Relaxed structures from a DFT study of interstitial B in SiO2 (P3221)

They can include metastable forms and reference structures, such as a clean host or a free molecule. Learned potentials proposed many of the starting structures, and made any amorphous part.

A periodic cell (BO48Si24, charge +3), relaxed in r2SCAN:
73
Lattice="-4.9196 -8.521 0 -9.8392 0 0 0 0 -10.8317" pbc="T T T"
O -7.068 -6.213 -10.17
O -12.049 -6.142 -10.164
O -4.662 -1.769 -10.11
O -9.802 -1.263 -9.953
O -2.185 -2.554 -9.787
O -4.606 -7.229 -9.705
O -9.526 -6.86 -9.727
O -7.217 -2.252 -9.746
Si -10.94 -6.533 -9.05
Si -6.04 -6.537 -9.042
Si -3.594 -2.293 -9.035
Si -8.595 -2.111 -9.042
B -9.78 -0.058 -9.045
O -6.156 -8.127 -8.384
O -11.421 -7.876 -8.287
O -4.023 -3.672 -8.346
O -9.161 -3.371 -8.331
O -8.728 -0.639 -8.137
O -10.863 -5.338 -7.983
O -5.801 -5.49 -7.91
O -3.38 -1.127 -7.929
Si -4.99 -4.254 -7.2
Si -10.018 -4.221 -7.209
Si -12.43 -8.332 -7.144
Si -2.462 -0.099 -7.148
O -8.147 -7.277 -6.759
O -6.052 -3.139 -6.745
O -13.344 -7.2 -6.523
O -11.016 -3.195 -6.492
O -8.942 -4.849 -6.203
O -6.823 -0.793 -6.12
O -1.582 -0.689 -5.973
O -4.157 -4.77 -5.934
Si -8.397 -6.204 -5.519
Si -6.101 -2.115 -5.487
Si -3.565 -6.121 -5.286
Si -10.996 -2.109 -5.287
O -4.622 -1.884 -4.876
O -6.965 -5.951 -4.84
O -11.917 -5.867 -4.737
O -9.499 -1.918 -4.745
O -9.467 -6.74 -4.429
O -7.009 -2.667 -4.293
O -4.542 -6.707 -4.15
O -2.181 -2.538 -4.129
Si -10.87 -6.47 -3.654
Si -6.06 -6.514 -3.621
Si -8.439 -2.388 -3.619
Si -3.695 -2.32 -3.602
O -11.439 -7.889 -3.123
O -6.653 -7.928 -3.1
O -8.902 -3.771 -2.947
O -4.169 -3.673 -2.836
O -8.32 -1.238 -2.491
O -3.695 -1.116 -2.513
O -6.086 -5.458 -2.394
O -10.778 -5.448 -2.382
Si -7.647 -8.481 -1.961
Si -7.403 -0.034 -1.961
Si -9.846 -4.282 -1.762
Si -5.154 -4.33 -1.732
O -13.339 -7.471 -1.283
O -8.514 -7.288 -1.311
O -6.059 -3.182 -1.051
O -10.636 -2.995 -1.138
O -6.45 -0.556 -0.756
O -1.824 -0.553 -0.724
O -4.337 -5.073 -0.493
O -8.995 -4.834 -0.495
Si -13.405 -6.414 -0.107
Si -1.292 -1.91 -0.107
Si -8.546 -6.309 -0.045
Si -6.057 -1.935 -0.043

A periodic cell (BO48Si24, charge +1), relaxed in r2SCAN:
73
Lattice="-4.9196 -8.521 0 -9.8392 0 0 0 0 -10.8317" pbc="T T T"
Si -8.628 -6.114 -10.794
Si -6.172 -1.947 -10.766
O -5.083 -7.169 -10.465
O -9.683 -1.796 -10.193
O -4.686 -1.911 -10.15
O -9.95 -6.585 -9.994
O -12.567 -6.012 -9.86
O -7.351 -5.998 -9.79
O -2.258 -2.647 -9.651
O -7.181 -2.311 -9.562
Si -6.277 -7.134 -9.395
Si -11.223 -6.382 -9.042
Si -3.718 -2.465 -8.993
Si -8.669 -2.111 -8.989
O -7.071 -8.453 -8.908
O -11.53 -7.771 -8.26
O -4.187 -3.863 -8.317
O -9.068 -3.457 -8.222
O -5.498 -6.88 -8.001
O -10.933 -5.283 -7.899
O -8.699 -0.84 -7.939
O -3.746 -1.46 -7.71
Si -2.723 -0.255 -7.403
Si -12.544 -8.418 -7.216
B -4.763 -6.251 -7.16
Si -9.932 -4.27 -7.137
O -8.378 -7.49 -6.762
Si -4.703 -4.285 -6.838
O -13.442 -7.005 -6.544
O -5.888 -3.272 -6.388
O -10.835 -3.266 -6.277
O -1.59 -0.714 -6.346
O -8.905 -5.03 -6.148
O -6.803 -0.682 -6.094
Si -8.328 -6.408 -5.557
O -3.569 -4.44 -5.633
Si -6.118 -1.995 -5.398
Si -1.126 -1.934 -5.387
Si -13.136 -5.959 -5.133
O -6.802 -6.228 -5.02
O -11.624 -6.185 -4.757
O -4.678 -1.592 -4.805
O -9.533 -1.53 -4.748
O -9.19 -6.884 -4.27
O -7.11 -2.459 -4.223
O -2.187 -2.22 -4.207
O -4.386 -6.513 -4.1
Si -10.62 -6.67 -3.565
Si -5.957 -6.434 -3.644
Si -8.549 -2.102 -3.588
Si -3.672 -2.024 -3.61
O -11.189 -8.051 -2.974
O -9.154 -3.462 -2.989
O -6.409 -7.779 -2.879
O -4.197 -3.369 -2.88
O -6.122 -5.161 -2.669
O -3.63 -0.822 -2.54
O -10.613 -5.538 -2.422
O -8.388 -0.994 -2.427
Si -5.221 -4.088 -1.853
Si -12.268 -8.439 -1.828
Si -7.476 -8.396 -1.814
Si -9.923 -4.216 -1.801
O -13.043 -7.094 -1.405
O -8.281 -7.195 -1.103
O -11.038 -3.261 -1.137
O -6.207 -3.027 -1.14
O -4.372 -4.848 -0.701
O -1.793 -0.745 -0.699
O -8.89 -4.675 -0.636
O -6.588 -0.507 -0.532
Si -3.833 -6.272 -0.179
Si -1.293 -2.107 -0.005

A periodic cell (BO48Si24, charge -1), relaxed in r2SCAN:
73
Lattice="-4.9196 -8.521 0 -9.8392 0 0 0 0 -10.8317" pbc="T T T"
Si -6.064 -2.026 -10.815
O -7.026 -6.191 -10.389
O -12.013 -6.068 -10.219
O -4.594 -1.846 -10.183
O -9.504 -1.742 -10.178
O -4.617 -7.015 -9.822
O -9.53 -6.762 -9.726
O -2.122 -2.532 -9.704
O -7.065 -2.471 -9.626
Si -6.086 -6.722 -9.154
Si -10.975 -6.497 -9.062
Si -3.575 -2.36 -9.028
Si -8.52 -2.2 -8.979
O -6.729 -8.096 -8.521
O -11.466 -7.861 -8.355
O -4.031 -3.77 -8.398
O -9.043 -3.555 -8.296
O -10.931 -5.318 -7.973
O -3.562 -1.296 -7.823
O -8.447 -1.044 -7.85
B -6.288 -5.471 -7.65
Si -12.452 -8.405 -7.196
Si -10.062 -4.196 -7.207
Si -2.7 -0.06 -7.244
O -7.454 -5.628 -7.087
Si -4.953 -4.162 -7.096
O -11.035 -3.025 -6.666
O -13.393 -7.217 -6.629
O -5.726 -2.808 -6.626
O -8.652 -7.581 -6.526
O -1.678 -0.558 -6.07
O -6.664 -0.466 -5.961
O -9.371 -4.834 -5.912
O -3.973 -4.706 -5.894
Si -8.414 -6.17 -5.656
Si -13.386 -6.179 -5.367
Si -1.202 -1.962 -5.449
Si -6.028 -1.836 -5.393
O -11.909 -6.093 -4.764
O -7.037 -6.023 -4.76
O -9.572 -1.776 -4.803
O -4.655 -1.593 -4.596
O -7.084 -2.532 -4.382
O -9.362 -6.702 -4.316
O -2.198 -2.496 -4.289
O -4.573 -6.733 -4.245
Si -10.797 -6.531 -3.67
Si -8.507 -2.251 -3.685
Si -6.061 -6.542 -3.624
Si -3.618 -2.266 -3.565
O -11.283 -7.921 -2.969
O -6.544 -7.944 -2.969
O -4.163 -3.66 -2.957
O -8.985 -3.598 -2.959
O -8.35 -1.091 -2.572
O -10.849 -5.389 -2.499
O -6.012 -5.445 -2.431
O -3.452 -1.244 -2.336
Si -12.315 -8.509 -1.885
Si -5.09 -4.298 -1.79
Si -9.941 -4.243 -1.836
Si -2.575 -0.01 -1.803
O -8.531 -7.42 -1.256
O -13.269 -7.347 -1.307
O -10.862 -3.083 -1.187
O -6.032 -3.159 -1.138
O -9.022 -4.88 -0.665
O -6.57 -0.647 -0.652
O -4.166 -4.927 -0.62
O -1.634 -0.574 -0.609
Si -13.451 -6.339 -0.059
Si -8.534 -6.304 -0.084
Si -10.957 -1.979 -0.004

A periodic cell (BO48Si24, charge -3), relaxed in r2SCAN:
73
Lattice="-4.9196 -8.521 0 -9.8392 0 0 0 0 -10.8317" pbc="T T T"
Si -10.97 -2.104 -10.757
O -11.915 -6.183 -10.196
O -6.92 -5.918 -10.168
O -4.515 -1.668 -10.188
O -9.521 -1.76 -10.141
O -4.583 -6.957 -9.82
O -9.391 -6.718 -9.715
O -7.021 -2.35 -9.735
O -2.155 -2.628 -9.634
Si -10.841 -6.556 -9.047
Si -5.957 -6.647 -8.957
Si -8.439 -2.144 -9.004
Si -3.6 -2.263 -8.949
O -6.807 -8.052 -8.683
O -4.309 -3.628 -8.461
O -11.214 -7.976 -8.376
O -8.916 -3.537 -8.366
O -10.802 -5.33 -8.003
O -8.341 -0.986 -7.888
O -3.439 -1.207 -7.778
Si -9.868 -4.243 -7.257
Si -12.295 -8.369 -7.216
Si -7.545 -8.326 -7.2
B -5.806 -5.939 -7.149
Si -5.171 -4.135 -7.11
O -13.026 -7.033 -6.831
O -6.028 -2.781 -6.68
O -7.044 -6.618 -6.64
O -10.822 -3.12 -6.6
O -8.901 -7.801 -6.38
O -8.921 -4.924 -6.184
O -1.569 -0.57 -6.163
O -3.979 -4.311 -5.945
O -6.714 -0.461 -5.877
Si -4.003 -6.008 -5.787
Si -8.49 -6.397 -5.557
Si -1.129 -1.944 -5.501
Si -6.097 -1.859 -5.381
O -9.519 -1.733 -4.799
O -12.398 -5.9 -4.735
O -4.675 -1.69 -4.658
O -4.847 -6.714 -4.507
O -9.818 -6.566 -4.53
O -7.469 -6.084 -4.279
O -7.079 -2.526 -4.261
O -2.139 -2.413 -4.32
Si -11.221 -6.421 -3.825
Si -6.12 -6.55 -3.581
Si -8.545 -2.279 -3.643
Si -3.581 -2.246 -3.632
O -11.551 -7.887 -3.134
O -9.127 -3.64 -3.023
O -6.375 -7.997 -2.87
O -4.032 -3.622 -2.925
O -11 -5.424 -2.502
O -5.846 -5.463 -2.388
O -8.422 -1.195 -2.446
O -3.472 -1.137 -2.447
Si -9.995 -4.352 -1.862
Si -7.451 -0.009 -1.928
Si -4.933 -4.3 -1.773
Si -2.483 -0.058 -1.78
O -13.293 -7.406 -1.25
O -8.277 -7.399 -1.135
O -10.861 -3.232 -1.081
O -5.866 -3.157 -1.109
O -8.952 -4.947 -0.773
O -6.44 -0.619 -0.81
O -3.974 -4.915 -0.625
O -1.633 -0.751 -0.616
Si -13.377 -6.355 -0.028
Si -8.339 -6.238 -0.009
Si -5.946 -1.949 -0.033

A periodic cell (BO48Si24, charge -2, atomic moments summing to 0.4 μB), relaxed in r2SCAN:
73
Lattice="-4.9196 -8.521 0 -9.8392 0 0 0 0 -10.8317" pbc="T T T"
Si -1.181 -2.002 -10.785
Si -5.984 -1.93 -10.815
O -6.944 -6.196 -10.519
O -11.929 -6.143 -10.222
O -9.563 -1.686 -10.167
O -4.571 -1.683 -10.097
O -4.581 -7.004 -9.878
O -9.433 -6.734 -9.682
O -2.172 -2.587 -9.663
O -7.079 -2.362 -9.716
Si -6.069 -6.736 -9.21
Si -10.9 -6.521 -9.04
Si -8.514 -2.137 -9.024
Si -3.594 -2.285 -8.921
O -6.779 -8.156 -8.732
O -4.208 -3.688 -8.399
O -9.004 -3.531 -8.399
O -11.382 -7.879 -8.316
O -10.883 -5.315 -7.975
O -8.427 -1.007 -7.869
O -3.436 -1.244 -7.73
B -6.223 -5.747 -7.601
Si -9.908 -4.241 -7.26
Si -12.415 -8.396 -7.177
Si -7.509 -8.371 -7.234
Si -5.151 -4.244 -7.154
O -6.996 -6.608 -6.762
O -13.298 -7.166 -6.634
O -10.835 -3.12 -6.568
O -5.936 -2.881 -6.646
O -8.81 -7.781 -6.354
O -8.966 -4.957 -6.201
O -1.525 -0.547 -6.157
O -4.073 -4.626 -5.924
O -6.707 -0.507 -5.919
Si -8.378 -6.362 -5.572
Si -1.114 -1.929 -5.484
Si -3.625 -6.093 -5.42
Si -6.074 -1.9 -5.4
O -9.512 -1.717 -4.769
O -12.028 -5.929 -4.712
O -4.655 -1.706 -4.681
O -7.217 -5.911 -4.467
O -4.67 -6.709 -4.343
O -9.514 -6.614 -4.332
O -7.069 -2.539 -4.282
O -2.143 -2.429 -4.332
Si -10.927 -6.479 -3.669
Si -6.062 -6.484 -3.554
Si -8.512 -2.26 -3.633
Si -3.579 -2.258 -3.636
O -11.403 -7.92 -3.076
O -9.078 -3.613 -2.977
O -6.497 -7.905 -2.894
O -4.03 -3.649 -2.948
O -8.364 -1.152 -2.461
O -3.491 -1.171 -2.451
O -10.917 -5.418 -2.422
O -5.855 -5.416 -2.354
Si -12.325 -8.505 -1.898
Si -9.981 -4.263 -1.81
Si -4.942 -4.249 -1.752
Si -2.6 -0.005 -1.81
O -8.571 -7.428 -1.26
O -13.252 -7.319 -1.332
O -10.886 -3.117 -1.128
O -5.864 -3.086 -1.113
O -9.009 -4.889 -0.681
O -6.476 -0.569 -0.707
O -4.007 -4.87 -0.59
O -1.723 -0.642 -0.62
Si -13.384 -6.327 -0.061
Si -8.484 -6.301 -0.096

A periodic cell (BO48Si24, atomic moments summing to 0.7 μB), relaxed in r2SCAN:
73
Lattice="-4.9196 -8.521 0 -9.8392 0 0 0 0 -10.8317" pbc="T T T"
Si -6.076 -2.046 -10.8
O -7.003 -6.163 -10.354
O -11.954 -6.087 -10.285
O -4.595 -1.808 -10.205
O -9.453 -1.745 -10.186
O -4.549 -6.923 -9.752
O -9.487 -6.733 -9.676
O -2.085 -2.476 -9.746
O -7.035 -2.542 -9.59
Si -6.04 -6.726 -9.188
Si -10.969 -6.503 -9.074
Si -3.532 -2.277 -9.085
Si -8.502 -2.239 -8.973
O -6.602 -8.036 -8.433
O -11.471 -7.87 -8.382
O -3.952 -3.7 -8.435
O -9.077 -3.58 -8.294
O -10.988 -5.326 -7.975
O -3.526 -1.206 -7.88
O -8.419 -1.091 -7.837
B -6.256 -5.356 -7.733
Si -12.434 -8.432 -7.212
Si -10.103 -4.215 -7.213
Si -4.854 -4.071 -7.155
Si -2.65 -0.03 -7.22
O -7.33 -5.41 -7.11
O -8.569 -7.46 -6.591
O -13.394 -7.261 -6.639
O -11.058 -3.043 -6.646
O -5.69 -2.8 -6.635
O -4.012 -4.762 -5.966
O -1.708 -0.573 -6.021
O -6.615 -0.458 -5.981
O -9.402 -4.89 -5.929
Si -8.555 -6.222 -5.512
Si -3.594 -6.224 -5.39
Si -1.203 -1.985 -5.422
Si -6.005 -1.826 -5.387
O -9.56 -1.807 -4.813
O -11.991 -6.093 -4.715
O -7.151 -5.988 -4.73
O -4.621 -1.585 -4.608
O -7.067 -2.52 -4.386
O -9.488 -6.818 -4.284
O -4.672 -6.738 -4.31
O -2.187 -2.517 -4.254
Si -8.506 -2.296 -3.689
Si -10.911 -6.57 -3.61
Si -6.124 -6.532 -3.631
Si -3.613 -2.269 -3.547
O -6.607 -7.942 -3.006
O -8.976 -3.681 -3.019
O -4.191 -3.666 -2.983
O -11.39 -7.962 -2.934
O -10.865 -5.419 -2.46
O -8.403 -1.175 -2.528
O -6.026 -5.454 -2.428
O -3.455 -1.261 -2.302
Si -9.925 -4.263 -1.85
Si -5.098 -4.301 -1.801
Si -7.481 -0.049 -1.839
Si -2.572 -0.018 -1.796
O -13.359 -7.398 -1.277
O -8.508 -7.428 -1.21
O -10.813 -3.063 -1.224
O -6.032 -3.168 -1.132
O -9.004 -4.881 -0.667
O -4.147 -4.923 -0.644
O -6.639 -0.674 -0.606
O -1.569 -0.543 -0.631
Si -13.417 -6.321 -0.08
Si -8.523 -6.292 -0.064
Si -10.894 -1.96 -0.043

A periodic cell (BO48Si24, charge +2, atomic moments summing to 0.5 μB), relaxed in r2SCAN:
73
Lattice="-4.9196 -8.521 0 -9.8392 0 0 0 0 -10.8317" pbc="T T T"
Si -5.966 -1.925 -10.803
O -7.094 -6.188 -10.188
O -4.475 -1.787 -10.226
O -12.031 -6.122 -10.144
O -9.845 -1.137 -10.084
O -4.615 -7.158 -9.736
O -9.53 -6.932 -9.735
O -2.075 -2.597 -9.714
O -6.934 -2.137 -9.502
Si -8.52 -2.419 -9.357
Si -6.049 -6.543 -9.068
B -9.734 -0.093 -9.106
Si -10.912 -6.501 -9.028
Si -3.519 -2.311 -9.042
O -6.18 -8.106 -8.41
O -4.043 -3.661 -8.356
O -8.72 -0.601 -8.261
O -11.403 -7.773 -8.181
O -10.724 -5.225 -8.083
O -8.945 -3.238 -8.058
O -5.826 -5.487 -7.935
O -3.369 -1.135 -7.937
Si -12.524 -8.386 -7.222
Si -5 -4.273 -7.213
Si -9.932 -4.169 -7.173
Si -2.438 -0.09 -7.186
O -8.159 -7.299 -6.743
O -6.079 -3.209 -6.714
O -13.429 -7.274 -6.514
O -11.015 -3.227 -6.449
O -6.918 -0.843 -6.176
O -8.976 -4.891 -6.105
O -4.139 -4.813 -5.97
O -1.566 -0.688 -6.002
Si -8.402 -6.253 -5.487
Si -6.176 -2.126 -5.525
Si -3.573 -6.175 -5.314
Si -11.02 -2.103 -5.289
O -4.694 -1.864 -4.926
O -11.909 -5.951 -4.787
O -6.963 -6.007 -4.812
O -9.558 -1.911 -4.662
O -9.451 -6.801 -4.38
O -7.051 -2.658 -4.292
O -2.256 -2.505 -4.165
O -4.526 -6.682 -4.113
Si -10.878 -6.501 -3.662
Si -3.768 -2.268 -3.651
Si -6.044 -6.517 -3.584
Si -8.461 -2.383 -3.58
O -11.434 -7.905 -3.087
O -6.608 -7.932 -3.033
O -8.889 -3.772 -2.896
O -4.245 -3.593 -2.841
O -3.782 -1.02 -2.622
O -8.313 -1.236 -2.453
O -10.823 -5.419 -2.442
O -6.087 -5.435 -2.378
Si -7.697 -8.475 -1.974
Si -7.384 -0.046 -1.911
Si -9.904 -4.272 -1.761
Si -5.167 -4.296 -1.712
O -8.537 -7.249 -1.352
O -13.301 -7.464 -1.248
O -10.707 -2.976 -1.186
O -6.083 -3.196 -0.965
O -6.417 -0.579 -0.728
O -2.003 -0.626 -0.717
O -4.274 -5.037 -0.536
O -9.107 -4.873 -0.485
Si -13.392 -6.389 -0.085
Si -1.284 -1.895 -0.093
Si -8.576 -6.323 -0.047

A periodic cell (BO48Si24, charge +1), relaxed in r2SCAN:
73
Lattice="-4.9196 -8.521 0 -9.8392 0 0 0 0 -10.8317" pbc="T T T"
Si -13.559 -6.517 -10.799
Si -5.865 -2.231 -10.662
Si -10.488 -2.038 -10.727
O -12.034 -6.389 -10.374
O -4.377 -1.775 -10.27
O -7.108 -5.974 -10.191
O -9.1 -2.429 -10.028
O -9.529 -6.764 -9.659
O -1.872 -2.136 -9.676
O -4.706 -6.749 -9.575
O -6.656 -2.735 -9.341
Si -11.01 -6.502 -9.102
Si -3.365 -2.147 -9.064
Si -6.152 -6.353 -8.939
Si -8.151 -2.56 -8.74
O -3.852 -3.576 -8.471
O -11.033 -5.089 -8.317
O -11.43 -7.765 -8.213
O -6.711 -7.643 -8.186
O -5.918 -5.143 -7.919
O -8.697 -3.827 -7.897
O -3.494 -1.072 -7.873
O -8.228 -1.22 -7.845
Si -10.139 -4.242 -7.265
Si -4.837 -4.114 -7.298
Si -12.371 -8.516 -7.138
Si -7.608 -8.431 -7.105
O -10.948 -2.933 -6.78
O -13.454 -7.463 -6.584
O -5.648 -2.929 -6.564
O -8.685 -7.458 -6.415
O -3.92 -4.863 -6.199
O -9.883 -5.148 -5.972
O -1.706 -0.539 -5.987
O -6.545 -0.541 -5.915
Si -3.757 -6.295 -5.483
Si -1.162 -1.966 -5.48
Si -8.945 -6.286 -5.343
Si -5.947 -1.926 -5.339
O -7.521 -5.591 -4.969
O -9.525 -1.81 -4.82
O -5.06 -6.625 -4.603
O -12.31 -6.248 -4.534
O -4.604 -1.611 -4.5
O -7.038 -2.588 -4.331
O -2.145 -2.582 -4.346
O -9.776 -6.857 -4.067
Si -6.461 -6.241 -3.942
Si -8.513 -2.408 -3.714
O -7.215 -7.604 -3.493
Si -3.498 -2.277 -3.525
Si -11.215 -6.539 -3.412
O -9.083 -3.773 -3.083
O -4.086 -3.647 -2.913
O -6.191 -5.269 -2.682
O -11.688 -7.807 -2.518
O -8.419 -1.36 -2.454
O -11.107 -5.291 -2.403
O -3.179 -1.23 -2.313
Si -7.586 -8.252 -2.081
Si -5.074 -4.414 -1.901
Si -10.011 -4.258 -1.845
Si -7.53 -0.333 -1.619
O -6.127 -8.085 -1.326
O -10.79 -3.022 -1.151
O -8.575 -7.426 -1.14
O -4.159 -5.413 -1.009
O -5.856 -3.386 -0.948
O -13.709 -8.063 -0.744
O -9.083 -4.92 -0.707
B -0.288 -0.249 -0.698
O -6.609 -0.946 -0.484
Si -8.559 -6.263 -0.01

A periodic cell (BO48Si24, atomic moments summing to 0.5 μB), relaxed in r2SCAN:
73
Lattice="-4.9196 -8.521 0 -9.8392 0 0 0 0 -10.8317" pbc="T T T"
Si -13.288 -6.23 -10.801
O -4.513 -2.06 -10.475
O -7.038 -6.168 -10.342
O -9.481 -1.856 -10.302
O -11.902 -5.939 -10.032
O -4.548 -6.831 -9.77
O -7.019 -2.58 -9.728
O -9.476 -6.806 -9.624
O -2.088 -2.487 -9.607
Si -6.015 -6.555 -9.16
Si -8.487 -2.319 -9.111
Si -3.636 -2.349 -9.13
Si -10.9 -6.525 -8.915
O -11.505 -7.907 -8.353
O -6.547 -7.878 -8.374
O -9.019 -3.681 -8.422
O -4.026 -3.739 -8.387
O -5.987 -5.354 -8.095
O -8.448 -1.177 -7.971
B -4.364 -1.011 -7.916
O -10.721 -5.5 -7.677
Si -5.082 -4.293 -7.302
O -8.898 -8.494 -7.206
Si -9.91 -4.197 -7.177
Si -7.561 -0.046 -7.247
Si -7.332 -8.065 -6.979
O -10.929 -3.06 -6.661
O -13.467 -7.447 -6.635
O -6.068 -3.2 -6.625
O -7.51 -6.674 -6.231
O -4.22 -4.946 -6.105
O -6.697 -0.687 -6.041
O -1.711 -0.622 -6.043
O -8.969 -4.552 -5.902
Si -3.778 -6.347 -5.458
Si -6.135 -2.082 -5.449
Si -1.181 -2.008 -5.437
Si -8.396 -5.863 -5.163
O -4.656 -1.893 -4.829
O -9.577 -1.749 -4.776
O -12.214 -6.141 -4.7
O -4.94 -6.84 -4.456
O -9.63 -6.709 -4.549
O -2.186 -2.582 -4.309
O -7.121 -2.545 -4.258
O -7.309 -5.566 -4.011
Si -11.014 -6.575 -3.719
Si -3.653 -2.392 -3.663
Si -8.563 -2.23 -3.613
Si -6.151 -6.554 -3.44
O -11.356 -7.995 -3.033
O -6.762 -7.988 -3.03
O -4.149 -3.79 -3.02
O -9.108 -3.574 -2.922
O -10.883 -5.457 -2.559
O -3.609 -1.294 -2.477
O -8.46 -1.052 -2.506
O -5.621 -5.798 -2.132
Si -7.402 -0.02 -1.854
Si -10.014 -4.32 -1.823
Si -2.699 -0.134 -1.83
Si -4.937 -4.399 -1.743
O -8.574 -7.538 -1.158
O -13.084 -7.307 -1.156
O -6.061 -3.348 -1.246
O -11.002 -3.254 -1.129
O -9.07 -4.992 -0.694
O -6.514 -0.773 -0.742
O -1.691 -0.719 -0.708
O -3.918 -4.795 -0.55
Si -6.044 -2.18 -0.124
Si -8.544 -6.368 -0.042
Si -10.987 -2.076 -0.019

A periodic cell (BO48Si24, charge -1), relaxed in r2SCAN:
73
Lattice="-4.9196 -8.521 0 -9.8392 0 0 0 0 -10.8317" pbc="T T T"
Si -13.412 -6.301 -10.775
Si -10.933 -1.932 -10.77
O -4.511 -1.792 -10.272
O -7.077 -5.982 -10.246
O -9.472 -1.654 -10.151
O -11.964 -6.014 -10.126
O -6.984 -2.409 -9.714
O -4.607 -6.651 -9.592
O -2.071 -2.519 -9.609
O -9.466 -6.586 -9.549
Si -6.109 -6.46 -9.043
Si -3.561 -2.258 -9.045
Si -8.431 -2.182 -9.041
Si -10.944 -6.439 -8.946
O -8.955 -3.591 -8.467
O -6.562 -7.873 -8.399
O -4.155 -3.609 -8.398
O -11.398 -7.848 -8.314
O -6.076 -5.337 -7.872
O -3.528 -1.109 -7.906
O -10.899 -5.291 -7.808
O -8.344 -1.089 -7.848
Si -9.872 -4.165 -7.269
Si -12.348 -8.464 -7.157
Si -7.524 -8.477 -7.248
Si -5.088 -4.234 -7.227
O -8.436 -7.297 -6.667
O -10.767 -2.965 -6.686
O -5.998 -3.082 -6.557
O -13.232 -7.297 -6.513
O -8.863 -4.751 -6.157
O -4.145 -4.853 -6.089
O -6.527 -0.604 -6.002
O -1.73 -0.584 -6.037
Si -8.673 -6.217 -5.483
Si -6.065 -1.997 -5.359
Si -1.149 -1.969 -5.442
Si -3.638 -6.2 -5.331
O -10.022 -6.608 -4.765
O -4.617 -1.787 -4.684
O -9.58 -1.701 -4.705
O -4.858 -6.807 -4.465
O -7.391 -6.141 -4.518
O -12.252 -5.84 -4.409
O -2.183 -2.676 -4.427
O -7.116 -2.495 -4.235
Si -6.187 -6.684 -3.598
Si -3.576 -2.469 -3.645
Si -8.579 -2.296 -3.581
Si -11.014 -6.543 -3.454
O -11.912 -7.893 -3.097
O -4.228 -3.845 -3.109
O -6.49 -8.156 -3.003
O -9.114 -3.706 -3.016
O -9.654 -7.31 -2.554
O -6.015 -5.611 -2.381
O -3.303 -1.541 -2.366
O -11.034 -5.303 -2.331
O -8.523 -1.293 -2.314
Si -5.06 -4.421 -1.849
Si -10.042 -4.182 -1.766
Si -2.572 -0.189 -1.818
Si -7.585 -0.082 -1.802
B -8.83 -7.328 -1.538
O -5.939 -3.245 -1.168
O -10.907 -2.954 -1.181
O -13.381 -7.556 -0.946
O -6.438 -0.683 -0.82
O -4.043 -4.971 -0.721
O -9.083 -4.587 -0.508
O -1.662 -0.545 -0.51
Si -5.971 -2.041 -0.088
Si -8.605 -6.071 -0.012

A periodic cell (BO48Si24, charge -2, atomic moments summing to 0.4 μB), relaxed in r2SCAN:
73
Lattice="-4.9196 -8.521 0 -9.8392 0 0 0 0 -10.8317" pbc="T T T"
Si -13.462 -6.356 -10.83
Si -6.046 -2.024 -10.806
O -6.974 -6.285 -10.428
O -11.984 -6.103 -10.23
O -4.597 -1.823 -10.138
O -9.52 -1.691 -10.149
O -4.601 -6.931 -9.693
O -9.498 -6.788 -9.748
O -2.14 -2.549 -9.735
O -7.088 -2.436 -9.65
Si -6.116 -6.685 -9.053
Si -10.932 -6.507 -9.074
Si -3.574 -2.39 -9
Si -8.521 -2.163 -8.966
O -6.751 -8.152 -8.581
O -4.036 -3.806 -8.409
O -11.407 -7.869 -8.35
O -9.061 -3.5 -8.286
O -10.881 -5.315 -8.007
O -3.525 -1.343 -7.781
O -8.418 -1.011 -7.837
B -6.393 -5.475 -7.604
Si -2.667 -0.073 -7.256
Si -12.407 -8.383 -7.187
Si -10.036 -4.199 -7.196
O -7.672 -5.434 -7.06
Si -5.045 -4.221 -7.15
O -11.034 -3.013 -6.701
O -5.732 -2.796 -6.666
O -13.314 -7.177 -6.635
O -8.608 -7.586 -6.543
O -1.639 -0.556 -6.075
O -3.987 -4.65 -5.919
O -6.638 -0.455 -5.945
O -9.525 -4.837 -5.814
Si -8.448 -6.135 -5.695
Si -1.191 -1.976 -5.472
Si -3.58 -6.122 -5.397
Si -6.015 -1.852 -5.421
O -9.567 -1.808 -4.801
O -11.971 -6.03 -4.714
O -7.111 -5.981 -4.729
O -4.652 -1.618 -4.602
O -9.417 -6.77 -4.365
O -7.071 -2.533 -4.396
O -4.62 -6.717 -4.299
O -2.191 -2.508 -4.311
Si -10.823 -6.517 -3.687
Si -6.092 -6.522 -3.653
Si -8.49 -2.264 -3.691
Si -3.608 -2.289 -3.584
O -11.347 -7.883 -2.958
O -6.552 -7.936 -2.995
O -4.141 -3.678 -2.956
O -8.933 -3.615 -2.947
O -8.35 -1.106 -2.571
O -10.807 -5.385 -2.498
O -6 -5.444 -2.437
O -3.438 -1.264 -2.356
Si -12.339 -8.513 -1.866
Si -9.891 -4.256 -1.825
Si -5.064 -4.317 -1.784
Si -2.568 -0.021 -1.829
O -8.538 -7.444 -1.284
O -13.327 -7.416 -1.219
O -10.801 -3.092 -1.168
O -5.987 -3.17 -1.117
O -8.97 -4.906 -0.664
O -6.536 -0.656 -0.679
O -4.134 -4.955 -0.631
O -1.619 -0.591 -0.649
Si -8.484 -6.34 -0.095
Si -10.952 -1.976 0.001
